Orthorhombic Cs2Li4AsSb from first principles

The starting structure is a calculated one from the Open Quantum Materials Database.

HSE06: hybrid DFT (our DFT code), gave the structure
r2SCAN: meta-GGA DFT (our DFT code), relaxed for itself
HSEsol+SOC: hybrid DFT (our DFT code), relaxed for itself
PBEsol+D3(BJ)+SOC: plane-wave DFT (our DFT code), relaxed for itself

Computing times, on virtual CPUs of a shared AMD EPYC server
Method | k-points | One run
HSE06 (our DFT code) | 6×4×4 | 2.4 min on 2 CPUs
r2SCAN (our DFT code) | 6×4×4 | 83 s on 1 CPU
PBEsol+D3(BJ)+SOC (our DFT code) | 6×4×4 | 94 s on 1 CPU
r2SCAN+D4 (our DFT code) | 6×4×4 | 40 s on 1 CPU
HSEsol+SOC (our DFT code) | 4×3×3 | 3.2 min on 4 CPUs
One run is the wall time to compute the 8-atom cell from scratch, at fixed geometry with those k-points, plus any analysis of its bands, orbitals and charges, which differs between methods. Semilocal runs correct the energies, forces and stresses of HSEsol+SOC (our DFT code) for a coarse k-mesh, and a single run's time leaves them out.

HSEsol is HSE06's screened hybrid on PBEsol in place of PBE.

The crystal is orthorhombic (Pmm2). Its primitive cell in fractional coordinates:
a, b, c = 4.64, 7.324, 6.911 Å; α, β, γ = 90°, 90°, 90°
Li 0 0.175 0.5104
Li 0 0.825 0.5104
Li 0.5 0.3037 0.6618
Li 0.5 0.6963 0.6618
As 0.5 0 0.466
Sb 0 0.5 0.7245
Cs 0 0 0.0001
Cs 0.5 0.5 0.1941

Property | HSE06 | r2SCAN | HSEsol+SOC | PBEsol+D3(BJ)+SOC
Band gap (eV) | 1.25 | 1.06 | 1.24 | 0.85
Formation energy (eV/atom) | −0.656 | −0.707 | n/a | −0.614
Volume per atom (Å³) | 29.36 | 29.50 | 28.32 | 26.29
Bulk modulus (GPa) | n/a | n/a | 19 | 21
Harmonic-mean electron mass (m_e) | n/a | 0.267 | 0.246 | n/a
Shear modulus (GPa) | n/a | n/a | 11 | 13
Debye temperature from elasticity (K) | n/a | n/a | 194 | 200
Highest TO phonon at Γ (cm⁻¹) | 436 | 436 | 442 | 455

In HSE06 the gap is direct. r2SCAN-L in the program VASP has no result, as its relaxation didn't settle in 14 steps.

At 0 K, HSE06 finds no imaginary vibration at the zone centre.